Relaxed structures: PtPd3Ga4

In PtPd3Ga4, one Pd atom in 12 was replaced by Co, In or Au. All runs used one cell of 32 atoms, in which the atoms and the lattice relaxed.

Co substituting for Pd in PtPd3Ga4 (R3), 1 in 12, relaxed in r2SCAN:
32
Lattice="0.0059 0.0019 8.4416 0.0139 -8.0096 -2.8157 6.907 3.9901 -2.8081" pbc="T T T"
Pt 3.486 -5.994 -4.031
Ga 6.835 -4.008 -3.725
Co 4.441 -3.443 -2.802
Ga 2.436 -4.598 -1.996
Ga 6.22 -1.706 -1.99
Ga 5.85 1.341 -1.98
Pt 0.018 -4.021 -1.201
Ga 3.52 -2.092 -0.963
Pd 1.747 -6.151 -0.019
Pd 4.22 -4.455 -0.007
Pd 1 -1.404 0.007
Pd 5.203 -0.148 0.003
Ga 1.731 -3.754 0.849
Ga 2.816 0.365 0.833
Ga 5.145 2.304 0.787
Ga 5.85 -2.631 0.86
Pt 3.466 -2.007 1.602
Pt 6.903 3.98 1.622
Ga 3.456 -6.011 1.877
Ga 6.91 -0.015 1.896
Pd 0.999 -5.41 2.801
Pd 5.204 -4.17 2.804
Pd 0.745 -2.444 2.818
Pd 4.456 0.569 2.814
Ga 2.37 -0.618 3.632
Ga 2.872 -3.587 3.734
Ga 5.151 -1.804 3.736
Ga 6.279 2.349 3.659
Pd 0.753 -6.432 5.639
Pd 1.767 -2.133 5.627
Pd 4.178 -0.438 5.642
Ga 1.724 0.266 6.48

Co substituting for Pd in PtPd3Ga4 (R3), 1 in 12, relaxed in PBEsol:
32
Lattice="0.0063 0.0022 8.4137 0.0133 -7.9695 -2.8067 6.8728 3.9703 -2.7983" pbc="T T T"
Pt 3.466 -5.966 -4.015
Ga 6.805 -3.99 -3.713
Co 4.423 -3.425 -2.795
Ga 2.426 -4.576 -1.988
Ga 6.189 -1.692 -1.98
Ga 5.823 1.336 -1.972
Pt 0.019 -4.001 -1.196
Ga 3.497 -2.075 -0.96
Pd 1.735 -6.124 -0.02
Pd 4.196 -4.427 -0.007
Pd 1 -1.399 0.006
Pd 5.174 -0.152 0.001
Ga 1.723 -3.739 0.846
Ga 2.799 0.367 0.832
Ga 5.121 2.287 0.791
Ga 5.824 -2.617 0.859
Pt 3.449 -1.997 1.6
Pt 6.87 3.962 1.62
Ga 3.44 -5.982 1.869
Ga 6.877 -0.012 1.888
Pd 0.999 -5.383 2.791
Pd 5.175 -4.153 2.795
Pd 0.738 -2.426 2.807
Pd 4.439 0.566 2.801
Ga 2.363 -0.614 3.623
Ga 2.851 -3.571 3.718
Ga 5.127 -1.795 3.72
Ga 6.245 2.34 3.65
Pd 0.746 -6.396 5.62
Pd 1.754 -2.127 5.606
Pd 4.157 -0.432 5.62
Ga 1.715 0.26 6.46

Co substituting for Pd in PtPd3Ga4 (R3), 1 in 12, relaxed in HSE06:
32
Lattice="0.0019 0.0008 8.4484 0.0115 -8.0127 -2.8169 6.9162 3.9954 -2.8142" pbc="T T T"
Pt 3.492 -5.996 -4.036
Ga 6.848 -4.006 -3.738
Co 4.437 -3.447 -2.799
Ga 2.435 -4.597 -2.001
Ga 6.233 -1.702 -1.995
Ga 5.854 1.341 -1.987
Pt 0.018 -4.022 -1.209
Ga 3.519 -2.095 -0.972
Pd 1.744 -6.144 -0.014
Pd 4.224 -4.456 -0.004
Pd 0.993 -1.41 0.008
Pd 5.208 -0.138 0.006
Ga 2.824 0.361 0.83
Ga 5.146 2.313 0.787
Ga 1.727 -3.75 0.852
Ga 5.85 -2.635 0.855
Pt 3.469 -2.008 1.595
Pt 6.905 3.984 1.605
Ga 3.454 -6.009 1.88
Ga 6.912 -0.012 1.891
Pd 0.99 -5.42 2.81
Pd 5.206 -4.159 2.812
Pd 0.75 -2.45 2.824
Pd 4.45 0.567 2.824
Ga 2.366 -0.621 3.631
Ga 2.878 -3.59 3.742
Ga 5.152 -1.794 3.734
Ga 6.287 2.352 3.654
Pd 0.76 -6.437 5.647
Pd 1.759 -2.127 5.629
Pd 4.189 -0.442 5.652
Ga 1.724 0.269 6.482

In substituting for Pd in PtPd3Ga4 (R3), 1 in 12, relaxed in r2SCAN:
32
Lattice="-0.0163 -0.0057 8.5339 -0.0043 -8.0768 -2.8392 7.0156 4.0497 -2.8608" pbc="T T T"
Pt 6.993 0.049 -4.094
Pt 3.515 -6.021 -4.007
In 4.543 -3.42 -2.871
Ga 6.483 -1.469 -1.97
Ga 5.875 1.406 -1.992
Ga 2.312 -4.739 -1.942
Pt 6.923 -4.015 -1.311
Ga 3.383 -1.863 -0.853
Pd 4.214 -4.459 -0.027
Pd 0.946 -1.451 -0.038
Pd 5.264 -0.175 -0.011
Pd 1.776 -6.211 0.053
Ga 1.746 -3.761 0.813
Ga 5.874 -2.682 0.818
Ga 2.868 0.417 0.874
Ga 5.306 2.133 0.964
Pt 3.481 -2.01 1.643
Ga 0.201 -0.023 1.865
Pd 0.7 -2.465 2.83
Pd 0.985 -5.533 2.875
Pd 5.241 -4.14 2.912
Pd 4.452 0.611 2.888
Ga 2.744 -3.734 3.524
Ga 5.321 -1.664 3.517
Ga 2.382 -0.663 3.723
Ga 6.333 2.436 3.676
Ga 0.028 -4.059 4.745
Ga 3.518 2.012 4.788
Pd 0.728 -6.536 5.65
Pd 1.776 -2.206 5.672
Pd 4.265 -0.527 5.685
Ga 1.741 0.235 6.505

In substituting for Pd in PtPd3Ga4 (R3), 1 in 12, relaxed in PBEsol:
32
Lattice="-0.0152 -0.0039 8.4981 -0.0045 -8.0381 -2.829 6.9781 4.0293 -2.8471" pbc="T T T"
Pt 6.953 0.051 -4.069
Pt 3.492 -5.997 -3.994
In 4.524 -3.401 -2.861
Ga 6.442 -1.468 -1.962
Ga 5.848 1.404 -1.982
Ga 2.304 -4.713 -1.938
Pt 6.899 -3.998 -1.291
Ga 3.373 -1.869 -0.85
Pd 1.764 -6.187 0.048
Pd 4.189 -4.433 -0.033
Pd 0.95 -1.441 -0.038
Pd 5.232 -0.18 -0.013
Ga 1.734 -3.748 0.816
Ga 5.847 -2.665 0.813
Ga 2.848 0.41 0.869
Ga 5.272 2.127 0.95
Pt 3.463 -2.002 1.645
Ga 0.191 -0.021 1.859
Pd 0.692 -2.445 2.816
Pd 0.986 -5.503 2.858
Pd 5.213 -4.127 2.889
Pd 4.438 0.61 2.87
Ga 2.727 -3.708 3.526
Ga 5.292 -1.661 3.511
Ga 2.379 -0.659 3.71
Ga 6.299 2.43 3.66
Ga 0.022 -4.038 4.724
Ga 3.501 2.007 4.764
Pd 0.722 -6.499 5.623
Pd 1.763 -2.201 5.649
Pd 4.237 -0.509 5.661
Ga 1.734 0.23 6.479

In substituting for Pd in PtPd3Ga4 (R3), 1 in 12, relaxed in HSE06:
32
Lattice="-0.0181 -0.0081 8.5626 -0.0054 -8.075 -2.8465 7.0193 4.0514 -2.873" pbc="T T T"
Pt 6.998 0.042 -4.12
Pt 3.512 -6.014 -4.033
In 4.536 -3.427 -2.881
Ga 6.484 -1.473 -1.978
Ga 5.876 1.406 -1.997
Ga 2.312 -4.746 -1.941
Pt 6.921 -4.012 -1.328
Ga 3.387 -1.851 -0.86
Pd 4.229 -4.469 -0.011
Pd 0.939 -1.455 -0.031
Pd 5.264 -0.16 -0.009
Pd 1.771 -6.199 0.062
Ga 1.744 -3.751 0.809
Ga 5.872 -2.681 0.816
Ga 2.876 0.424 0.882
Ga 5.311 2.136 0.973
Pt 3.482 -2.009 1.63
Ga 0.195 -0.022 1.868
Pd 0.71 -2.469 2.849
Pd 0.972 -5.533 2.888
Pd 5.239 -4.132 2.921
Pd 4.447 0.602 2.902
Ga 2.752 -3.734 3.519
Ga 5.317 -1.666 3.529
Ga 2.38 -0.667 3.735
Ga 6.342 2.426 3.691
Ga 0.034 -4.061 4.761
Ga 3.515 2.003 4.799
Pd 0.732 -6.54 5.678
Pd 1.775 -2.189 5.704
Pd 4.272 -0.532 5.704
Ga 1.732 0.245 6.529

Au substituting for Pd in PtPd3Ga4 (R3), 1 in 12, relaxed in r2SCAN:
32
Lattice="-0.0035 -0.0027 8.4807 -0.0054 -8.05 -2.8243 6.9807 4.032 -2.831" pbc="T T T"
Pt 6.97 0.017 -4.041
Au 4.48 -3.416 -2.832
Ga 2.353 -4.691 -1.968
Ga 6.372 -1.574 -1.972
Ga 5.872 1.387 -1.983
Pt 6.967 -4.01 -1.218
Pt 3.482 2.008 -1.205
Ga 3.448 -1.949 -0.9
Pd 1.756 -6.187 0.016
Pd 4.214 -4.465 0.001
Pd 0.981 -1.433 -0.008
Pd 5.243 -0.151 -0.004
Ga 1.74 -3.76 0.832
Ga 5.872 -2.653 0.836
Ga 2.847 0.387 0.85
Ga 5.255 2.232 0.879
Pt 3.485 -2.013 1.629
Ga 0.064 -0.009 1.888
Pd 0.986 -5.462 2.839
Pd 5.246 -4.164 2.842
Pd 0.725 -2.452 2.824
Pd 4.468 0.597 2.832
Ga 2.808 -3.677 3.609
Ga 5.255 -1.72 3.611
Ga 2.39 -0.643 3.679
Ga 6.327 2.403 3.667
Ga 0.006 -4.029 4.721
Ga 3.496 2.01 4.727
Pd 0.728 -6.494 5.646
Pd 4.232 -0.452 5.645
Pd 1.749 -2.168 5.654
Ga 1.738 0.252 6.487

Au substituting for Pd in PtPd3Ga4 (R3), 1 in 12, relaxed in PBEsol:
32
Lattice="-0.0035 -0.0018 8.4522 -0.0056 -8.0077 -2.8157 6.9444 4.0105 -2.8211" pbc="T T T"
Pt 6.933 0.018 -4.026
Au 4.464 -3.4 -2.825
Ga 2.345 -4.664 -1.96
Ga 6.336 -1.566 -1.965
Ga 5.845 1.382 -1.974
Pt 6.931 -3.99 -1.214
Pt 3.464 1.998 -1.199
Ga 3.432 -1.944 -0.9
Pd 1.744 -6.158 0.014
Pd 4.19 -4.436 -0.003
Pd 0.981 -1.425 -0.01
Pd 5.213 -0.154 -0.005
Ga 1.728 -3.744 0.832
Ga 5.845 -2.638 0.833
Ga 2.828 0.386 0.849
Ga 5.224 2.218 0.876
Pt 3.466 -2.002 1.624
Ga 0.062 -0.007 1.879
Pd 0.986 -5.433 2.827
Pd 5.215 -4.145 2.829
Pd 0.719 -2.434 2.814
Pd 4.45 0.594 2.821
Ga 2.791 -3.652 3.602
Ga 5.226 -1.714 3.603
Ga 2.382 -0.64 3.669
Ga 6.292 2.394 3.656
Ga 0.004 -4.008 4.703
Ga 3.478 2.001 4.71
Pd 0.723 -6.454 5.624
Pd 1.738 -2.161 5.634
Pd 4.207 -0.445 5.626
Ga 1.728 0.247 6.467

Au substituting for Pd in PtPd3Ga4 (R3), 1 in 12, relaxed in HSE06:
32
Lattice="-0.0043 -0.0038 8.4933 -0.0053 -8.0562 -2.8275 6.9867 4.0358 -2.8365" pbc="T T T"
Pt 6.975 0.018 -4.058
Au 4.472 -3.431 -2.827
Ga 2.349 -4.7 -1.969
Ga 6.381 -1.578 -1.977
Ga 5.874 1.385 -1.987
Pt 6.971 -4.013 -1.232
Pt 3.486 2.012 -1.22
Ga 3.451 -1.948 -0.904
Pd 1.755 -6.182 0.022
Pd 4.229 -4.472 0.005
Pd 0.974 -1.439 -0.002
Pd 5.246 -0.141 0.001
Ga 1.74 -3.757 0.831
Ga 5.873 -2.658 0.836
Ga 2.855 0.389 0.852
Ga 5.261 2.234 0.881
Pt 3.487 -2.014 1.62
Ga 0.061 -0.008 1.886
Pd 0.978 -5.472 2.848
Pd 0.736 -2.458 2.834
Pd 4.465 0.59 2.84
Pd 5.247 -4.157 2.853
Ga 2.814 -3.681 3.609
Ga 5.256 -1.718 3.619
Ga 2.388 -0.648 3.683
Ga 6.339 2.403 3.672
Ga 0.008 -4.034 4.725
Ga 3.499 2.01 4.728
Pd 0.738 -6.503 5.661
Pd 1.75 -2.158 5.668
Pd 4.244 -0.46 5.659
Ga 1.736 0.259 6.496
